Relaxed structures: MgHf2C

In MgHf2C, one C atom in 7 was replaced by B, Si or Cl. All runs used one cell of 28 atoms, in which the atoms and the lattice relaxed.

B substituting for C in MgHf2C (R3m), 1 in 7, relaxed in r2SCAN:
{"group": "R3", "cell": {"a": 8.707, "c": 23.584}, "sites": [["B", "3a", 0, 0, 0.8339], ["C", "9b", 0.0466, 0.81, 0.4995], ["C", "9b", 0.1433, 0.4301, 0.8328], ["Hf", "3a", 0, 0, 0.2188], ["Hf", "3a", 0, 0, 0.4478], ["Hf", "9b", 0.0473, 0.8094, 0.1145], ["Hf", "9b", 0.0486, 0.8045, 0.8861], ["Hf", "9b", 0.1389, 0.424, 0.4474], ["Hf", "9b", 0.143, 0.4289, 0.2187], ["Mg", "3a", 0, 0, 0.0006], ["Mg", "9b", 0.0479, 0.81, 0.6665], ["Mg", "9b", 0.1433, 0.4295, 0.0002]]}

B substituting for C in MgHf2C (R3m), 1 in 7, relaxed in PBEsol:
{"group": "R3", "cell": {"a": 8.647, "c": 23.395}, "sites": [["B", "3a", 0, 0, 0.1661], ["C", "9b", 0.0466, 0.2367, 0.8338], ["C", "9b", 0.1432, 0.7133, 0.1671], ["Hf", "3a", 0, 0, 0.5522], ["Hf", "3a", 0, 0, 0.7811], ["Hf", "9b", 0.0474, 0.2378, 0.4478], ["Hf", "9b", 0.0485, 0.2432, 0.2194], ["Hf", "9b", 0.1376, 0.7154, 0.7804], ["Hf", "9b", 0.1428, 0.714, 0.5522], ["Mg", "3a", 0, 0, 0.9996], ["Mg", "9b", 0.0471, 0.237, 0.6666], ["Mg", "9b", 0.1435, 0.7146, 0.0002]]}

B substituting for C in MgHf2C (R3m), 1 in 7, relaxed in HSE06:
{"group": "R3", "cell": {"a": 8.718, "c": 23.646}, "sites": [["B", "3a", 0, 0, 0.834], ["C", "9b", 0.0467, 0.8101, 0.4995], ["C", "9b", 0.1433, 0.4301, 0.8329], ["Hf", "3a", 0, 0, 0.2186], ["Hf", "3a", 0, 0, 0.448], ["Hf", "9b", 0.0473, 0.8096, 0.1148], ["Hf", "9b", 0.0484, 0.8042, 0.8859], ["Hf", "9b", 0.1386, 0.4238, 0.4477], ["Hf", "9b", 0.1432, 0.4291, 0.2185], ["Mg", "3a", 0, 0, 0.0007], ["Mg", "9b", 0.048, 0.8099, 0.6664], ["Mg", "9b", 0.1433, 0.4294, 0.0001]]}

B substituting for C in MgHf2C (R3m), 1 in 7, relaxed in HISS:
{"group": "R3", "cell": {"a": 8.701, "c": 23.655}, "sites": [["B", "3a", 0, 0, 0.166], ["C", "9b", 0.0465, 0.2365, 0.8338], ["C", "9b", 0.1435, 0.7133, 0.1672], ["Hf", "3a", 0, 0, 0.5519], ["Hf", "3a", 0, 0, 0.7815], ["Hf", "9b", 0.0475, 0.2376, 0.4483], ["Hf", "9b", 0.0481, 0.2428, 0.2189], ["Hf", "9b", 0.1375, 0.715, 0.7809], ["Hf", "9b", 0.143, 0.7139, 0.5517], ["Mg", "3a", 0, 0, 0.9992], ["Mg", "9b", 0.0473, 0.2374, 0.6665], ["Mg", "9b", 0.1432, 0.7147, 0.0003]]}

Si substituting for C in MgHf2C (R3m), 1 in 7, relaxed in r2SCAN:
{"group": "R3", "cell": {"a": 8.821, "c": 23.535}, "sites": [["C", "9b", 0.0443, 0.8098, 0.4993], ["C", "9b", 0.1443, 0.431, 0.8318], ["Hf", "3a", 0, 0, 0.2175], ["Hf", "3a", 0, 0, 0.4482], ["Hf", "9b", 0.0485, 0.8106, 0.1139], ["Hf", "9b", 0.053, 0.7838, 0.8885], ["Hf", "9b", 0.1271, 0.4089, 0.446], ["Hf", "9b", 0.1415, 0.4292, 0.2186], ["Mg", "3a", 0, 0, 0.9983], ["Mg", "9b", 0.048, 0.813, 0.6674], ["Mg", "9b", 0.1441, 0.4346, 0], ["Si", "3a", 0, 0, 0.8381]]}

Si substituting for C in MgHf2C (R3m), 1 in 7, relaxed in PBEsol:
{"group": "R3", "cell": {"a": 8.768, "c": 23.31}, "sites": [["C", "9b", 0.0464, 0.2354, 0.8349], ["C", "9b", 0.143, 0.7106, 0.1672], ["Hf", "3a", 0, 0, 0.5518], ["Hf", "3a", 0, 0, 0.7825], ["Hf", "9b", 0.0452, 0.2376, 0.4479], ["Hf", "9b", 0.052, 0.2584, 0.221], ["Hf", "9b", 0.1167, 0.72, 0.7777], ["Hf", "9b", 0.1435, 0.7149, 0.553], ["Mg", "3a", 0, 0, 0.0025], ["Mg", "9b", 0.0429, 0.2319, 0.6667], ["Mg", "9b", 0.1467, 0.7144, 0.9991], ["Si", "3a", 0, 0, 0.1617]]}

Si substituting for C in MgHf2C (R3m), 1 in 7, relaxed in HSE06:
{"group": "R3", "cell": {"a": 8.833, "c": 23.608}, "sites": [["C", "9b", 0.0445, 0.8098, 0.4993], ["C", "9b", 0.1441, 0.4308, 0.832], ["Hf", "3a", 0, 0, 0.2174], ["Hf", "3a", 0, 0, 0.4485], ["Hf", "9b", 0.0485, 0.811, 0.1143], ["Hf", "9b", 0.0526, 0.7843, 0.8882], ["Hf", "9b", 0.1264, 0.4082, 0.4462], ["Hf", "9b", 0.142, 0.4296, 0.2184], ["Mg", "3a", 0, 0, 0.9987], ["Mg", "9b", 0.0479, 0.8124, 0.6673], ["Mg", "9b", 0.1441, 0.434, 0.9999], ["Si", "3a", 0, 0, 0.8374]]}

Si substituting for C in MgHf2C (R3m), 1 in 7, relaxed in HISS:
{"group": "R3", "cell": {"a": 8.815, "c": 23.628}, "sites": [["C", "9b", 0.0466, 0.2359, 0.8346], ["C", "9b", 0.1433, 0.7113, 0.1674], ["Hf", "3a", 0, 0, 0.5514], ["Hf", "3a", 0, 0, 0.7826], ["Hf", "9b", 0.0459, 0.237, 0.4484], ["Hf", "9b", 0.0515, 0.2585, 0.2203], ["Hf", "9b", 0.1181, 0.7191, 0.7788], ["Hf", "9b", 0.1445, 0.7152, 0.5521], ["Mg", "3a", 0, 0, 0.001], ["Mg", "9b", 0.044, 0.2332, 0.6668], ["Mg", "9b", 0.1454, 0.7146, 0.9995], ["Si", "3a", 0, 0, 0.1628]]}

Cl substituting for C in MgHf2C (R3m), 1 in 7, relaxed in r2SCAN:
{"group": "R3", "cell": {"a": 8.769, "c": 23.336}, "sites": [["C", "9b", 0.0479, 0.2388, 0.834], ["C", "9b", 0.1424, 0.7144, 0.1668], ["Cl", "3a", 0, 0, 0.1671], ["Hf", "3a", 0, 0, 0.5518], ["Hf", "3a", 0, 0, 0.7815], ["Hf", "9b", 0.0488, 0.2378, 0.4468], ["Hf", "9b", 0.052, 0.259, 0.2221], ["Hf", "9b", 0.1266, 0.7181, 0.7779], ["Hf", "9b", 0.1445, 0.7157, 0.553], ["Mg", "3a", 0, 0, 0.001], ["Mg", "9b", 0.0488, 0.2357, 0.6666], ["Mg", "9b", 0.1445, 0.7146, 0.9994]]}

Cl substituting for C in MgHf2C (R3m), 1 in 7, relaxed in PBEsol:
{"group": "R3", "cell": {"a": 8.707, "c": 23.172}, "sites": [["C", "9b", 0.0473, 0.8093, 0.4999], ["C", "9b", 0.1427, 0.4286, 0.8327], ["Cl", "3a", 0, 0, 0.8329], ["Hf", "3a", 0, 0, 0.2187], ["Hf", "3a", 0, 0, 0.448], ["Hf", "9b", 0.0487, 0.8106, 0.1136], ["Hf", "9b", 0.0513, 0.7938, 0.8888], ["Hf", "9b", 0.1267, 0.4082, 0.4445], ["Hf", "9b", 0.1437, 0.4286, 0.22], ["Mg", "3a", 0, 0, 0.9988], ["Mg", "9b", 0.0476, 0.8109, 0.6673], ["Mg", "9b", 0.1461, 0.4305, 0]]}

Cl substituting for C in MgHf2C (R3m), 1 in 7, relaxed in HSE06:
{"group": "R3", "cell": {"a": 8.783, "c": 23.354}, "sites": [["C", "9b", 0.0478, 0.2387, 0.834], ["C", "9b", 0.1424, 0.7143, 0.1669], ["Cl", "3a", 0, 0, 0.1671], ["Hf", "3a", 0, 0, 0.5516], ["Hf", "3a", 0, 0, 0.7816], ["Hf", "9b", 0.0486, 0.2377, 0.447], ["Hf", "9b", 0.052, 0.2588, 0.2217], ["Hf", "9b", 0.127, 0.718, 0.7783], ["Hf", "9b", 0.1445, 0.7156, 0.5527], ["Mg", "3a", 0, 0, 0.0012], ["Mg", "9b", 0.0489, 0.2361, 0.6667], ["Mg", "9b", 0.1442, 0.7143, 0.9994]]}

Cl substituting for C in MgHf2C (R3m), 1 in 7, relaxed in HISS:
{"group": "R3", "cell": {"a": 8.764, "c": 23.361}, "sites": [["C", "9b", 0.048, 0.2389, 0.834], ["C", "9b", 0.1423, 0.7145, 0.1669], ["Cl", "3a", 0, 0, 0.1671], ["Hf", "3a", 0, 0, 0.5515], ["Hf", "3a", 0, 0, 0.7817], ["Hf", "9b", 0.0486, 0.2376, 0.4471], ["Hf", "9b", 0.052, 0.2589, 0.2217], ["Hf", "9b", 0.1268, 0.7181, 0.7783], ["Hf", "9b", 0.1446, 0.7156, 0.5526], ["Mg", "3a", 0, 0, 0.0012], ["Mg", "9b", 0.0488, 0.2359, 0.6666], ["Mg", "9b", 0.1443, 0.7144, 0.9994]]}
